Relaxed structures: Mg4NbRh5

Films of Mg4NbRh5 were cut with (110) or (101) faces. Each has the bulk's composition, and bare surfaces. Indices refer to the conventional cell of the ordered crystal (P4/mmm). On the cubic axes of the simpler crystal in which Mg and Nb aren't told apart, (110) is of the type {110} and (101) is of the type {510}. The in-plane lattice was held at the bulk's, and all atoms relaxed.

Mg4NbRh5 (P4/mmm), relaxed in PBEsol:
{"group": "P4/mmm", "cell": {"a": 3.122, "c": 15.334}, "sites": [["Mg", "2g", 0, 0, 0.2071], ["Mg", "2g", 0, 0, 0.4011], ["Nb", "1a", 0, 0, 0], ["Rh", "1d", 0.5, 0.5, 0.5], ["Rh", "2h", 0.5, 0.5, 0.0969], ["Rh", "2h", 0.5, 0.5, 0.3005]]}

Mg4NbRh5 (P4/mmm), relaxed in r2SCAN+D3(BJ):
{"group": "P4/mmm", "cell": {"a": 3.115, "c": 15.28}, "sites": [["Mg", "2g", 0, 0, 0.2079], ["Mg", "2g", 0, 0, 0.4013], ["Nb", "1a", 0, 0, 0], ["Rh", "1d", 0.5, 0.5, 0.5], ["Rh", "2h", 0.5, 0.5, 0.0978], ["Rh", "2h", 0.5, 0.5, 0.3011]]}

The (110) surface of Mg4NbRh5 (P4/mmm), 8.8 Å film, relaxed in r2SCAN:
40
Lattice="15.3785 0 0 0 4.437 0 0 0 19.623" pbc="T T F"
Mg 3.11 2.218 6.329
Mg 12.269 2.218 6.329
Nb 0 2.218 6.411
Mg 6.149 2.218 6.48
Mg 9.229 2.218 6.48
Rh 1.445 0 6.621
Rh 4.616 0 6.622
Rh 10.763 0 6.622
Rh 13.934 0 6.621
Rh 7.689 0 6.691
Nb 0 0 8.67
Mg 3.134 0 8.733
Mg 12.245 0 8.733
Rh 1.45 2.218 8.652
Rh 4.542 2.218 8.652
Rh 7.689 2.218 8.678
Rh 10.837 2.218 8.652
Rh 13.929 2.218 8.652
Mg 6.13 0 8.787
Mg 9.249 0 8.787
Mg 6.13 2.218 10.836
Mg 9.249 2.218 10.836
Rh 7.689 0 10.945
Mg 3.134 2.218 10.89
Mg 12.245 2.218 10.89
Rh 1.45 0 10.971
Rh 4.542 0 10.971
Rh 10.837 0 10.971
Rh 13.929 0 10.971
Nb 0 2.218 10.953
Rh 7.689 2.218 12.932
Rh 1.445 2.218 13.002
Rh 4.616 2.218 13.001
Rh 10.763 2.218 13.001
Rh 13.934 2.218 13.002
Mg 6.149 0 13.143
Mg 9.229 0 13.143
Nb 0 0 13.212
Mg 3.11 0 13.294
Mg 12.269 0 13.294

The (110) surface of Mg4NbRh5 (P4/mmm), 8.8 Å film, relaxed in PBEsol:
40
Lattice="15.334 0 0 0 4.4153 0 0 0 19.623" pbc="T T F"
Mg 3.088 2.208 6.295
Mg 12.246 2.208 6.295
Nb 0 2.208 6.432
Mg 6.124 2.208 6.441
Mg 9.21 2.208 6.441
Rh 1.44 0 6.633
Rh 13.894 0 6.633
Rh 4.594 0 6.655
Rh 10.74 0 6.655
Rh 7.667 0 6.753
Rh 1.442 2.208 8.65
Rh 4.512 2.208 8.623
Rh 7.667 2.208 8.64
Rh 10.822 2.208 8.623
Rh 13.892 2.208 8.65
Nb 0 0 8.679
Mg 3.109 0 8.753
Mg 6.096 0 8.821
Mg 9.238 0 8.821
Mg 12.225 0 8.753
Mg 6.096 2.208 10.801
Mg 9.238 2.208 10.801
Nb 0 2.208 10.944
Mg 3.109 2.208 10.87
Mg 12.225 2.208 10.87
Rh 1.442 0 10.973
Rh 4.512 0 11
Rh 7.667 0 10.983
Rh 10.822 0 11
Rh 13.892 0 10.973
Rh 7.667 2.208 12.87
Rh 1.44 2.208 12.99
Rh 4.594 2.208 12.968
Rh 10.74 2.208 12.968
Rh 13.894 2.208 12.99
Nb 0 0 13.191
Mg 6.124 0 13.182
Mg 9.21 0 13.182
Mg 3.088 0 13.328
Mg 12.246 0 13.328

The (110) surface of Mg4NbRh5 (P4/mmm), 8.8 Å film, relaxed in r2SCAN+D3(BJ):
40
Lattice="15.282 0 0 0 4.405 0 0 0 19.623" pbc="T T F"
Mg 3.091 2.203 6.326
Mg 12.191 2.203 6.326
Nb 0 2.203 6.405
Mg 6.112 2.203 6.48
Mg 9.17 2.203 6.48
Rh 1.445 0 6.623
Rh 4.586 0 6.628
Rh 10.696 0 6.628
Rh 13.837 0 6.623
Rh 7.641 0 6.695
Nb 0 0 8.673
Mg 3.115 0 8.738
Mg 12.167 0 8.738
Rh 1.449 2.203 8.658
Rh 4.515 2.203 8.656
Rh 7.641 2.203 8.682
Rh 10.767 2.203 8.656
Rh 13.833 2.203 8.658
Mg 6.092 0 8.791
Mg 9.19 0 8.791
Mg 6.092 2.203 10.832
Mg 9.19 2.203 10.832
Rh 7.641 0 10.941
Mg 3.115 2.203 10.885
Mg 12.167 2.203 10.885
Rh 1.449 0 10.965
Rh 4.515 0 10.967
Rh 10.767 0 10.967
Rh 13.833 0 10.965
Nb 0 2.203 10.95
Rh 7.641 2.203 12.928
Rh 1.445 2.203 13
Rh 4.586 2.203 12.995
Rh 10.696 2.203 12.995
Rh 13.837 2.203 13
Mg 6.112 0 13.143
Mg 9.17 0 13.143
Nb 0 0 13.218
Mg 3.091 0 13.297
Mg 12.191 0 13.297

The (101) surface of Mg4NbRh5 (P4/mmm), 12.2 Å film, relaxed in r2SCAN:
40
Lattice="15.6953 0 0 0 3.1374 0 0 0 24.6445" pbc="T T F"
Rh 1.098 1.569 6.638
Mg 8.768 0 6.675
Mg 11.91 0 7.107
Rh 4.409 1.569 7.326
Nb 15.196 0 7.625
Rh 7.03 1.569 7.827
Rh 10.188 1.569 8.239
Mg 2.557 0 8.326
Rh 13.357 1.569 8.81
Mg 5.381 0 9.153
Rh 0.487 1.569 9.516
Mg 8.377 0 9.577
Mg 11.348 0 10.092
Rh 3.532 1.569 10.215
Nb 14.434 0 10.748
Rh 6.613 1.569 10.876
Mg 1.821 0 11.449
Rh 9.642 1.569 11.388
Mg 4.743 0 12.036
Rh 12.711 1.569 11.995
Mg 7.828 0 12.609
Rh 15.556 1.569 12.65
Mg 10.75 0 13.196
Rh 2.929 1.569 13.257
Rh 5.959 1.569 13.768
Nb 13.833 0 13.897
Rh 9.04 1.569 14.429
Mg 1.224 0 14.552
Mg 4.194 0 15.067
Rh 12.085 1.569 15.128
Mg 7.19 0 15.492
Rh 14.909 1.569 15.834
Mg 10.014 0 16.318
Rh 2.383 1.569 16.406
Rh 5.542 1.569 16.818
Nb 13.071 0 17.019
Rh 8.162 1.569 17.318
Mg 0.661 0 17.538
Mg 3.803 0 17.97
Rh 11.473 1.569 18.006

The (101) surface of Mg4NbRh5 (P4/mmm), 12.2 Å film, relaxed in PBEsol:
40
Lattice="15.6486 0 0 0 3.1221 0 0 0 24.6445" pbc="T T F"
Rh 1.07 1.561 6.648
Mg 8.746 0 6.677
Mg 11.892 0 7.103
Rh 4.431 1.561 7.328
Nb 15.136 0 7.655
Rh 7.007 1.561 7.841
Mg 2.546 0 8.301
Rh 10.17 1.561 8.254
Rh 13.312 1.561 8.836
Mg 5.367 0 9.174
Rh 0.493 1.561 9.52
Mg 8.364 0 9.59
Mg 11.326 0 10.1
Rh 3.501 1.561 10.203
Nb 14.394 0 10.759
Rh 6.602 1.561 10.891
Mg 1.803 0 11.44
Rh 9.629 1.561 11.397
Mg 4.717 0 12.025
Rh 12.668 1.561 11.998
Mg 7.818 0 12.62
Rh 15.515 1.561 12.647
Mg 10.731 0 13.204
Rh 2.906 1.561 13.247
Rh 5.932 1.561 13.754
Nb 13.789 0 13.886
Rh 9.033 1.561 14.442
Mg 1.208 0 14.545
Mg 4.17 0 15.054
Rh 12.041 1.561 15.124
Mg 7.167 0 15.47
Rh 14.87 1.561 15.808
Mg 9.988 0 16.344
Rh 2.364 1.561 16.39
Rh 5.527 1.561 16.804
Nb 13.046 0 16.989
Rh 8.103 1.561 17.316
Mg 0.642 0 17.542
Mg 3.789 0 17.967
Rh 11.464 1.561 17.996

The (101) surface of Mg4NbRh5 (P4/mmm), 12.2 Å film, relaxed in r2SCAN+D3(BJ):
40
Lattice="15.5962 0 0 0 3.1148 0 0 0 24.6445" pbc="T T F"
Mg 8.714 0 6.681
Rh 1.134 1.557 6.658
Mg 11.843 0 7.101
Rh 4.359 1.557 7.334
Nb 15.108 0 7.624
Rh 6.977 1.557 7.833
Rh 10.13 1.557 8.249
Mg 2.538 0 8.368
Rh 13.266 1.557 8.815
Mg 5.342 0 9.163
Rh 0.493 1.557 9.532
Mg 8.323 0 9.58
Mg 11.28 0 10.094
Rh 3.511 1.557 10.241
Nb 14.344 0 10.75
Rh 6.567 1.557 10.879
Rh 9.582 1.557 11.384
Mg 1.806 0 11.462
Mg 4.715 0 12.044
Rh 12.621 1.557 11.989
Mg 7.777 0 12.6
Rh 15.467 1.557 12.656
Mg 10.686 0 13.183
Rh 2.91 1.557 13.261
Rh 5.925 1.557 13.765
Nb 13.744 0 13.894
Rh 8.982 1.557 14.404
Mg 1.213 0 14.551
Mg 4.169 0 15.064
Rh 11.999 1.557 15.112
Mg 7.151 0 15.481
Rh 14.823 1.557 15.83
Mg 9.954 0 16.277
Rh 2.363 1.557 16.395
Rh 5.516 1.557 16.812
Nb 12.981 0 17.02
Rh 8.133 1.557 17.311
Mg 0.649 0 17.543
Mg 3.778 0 17.963
Rh 11.358 1.557 17.986
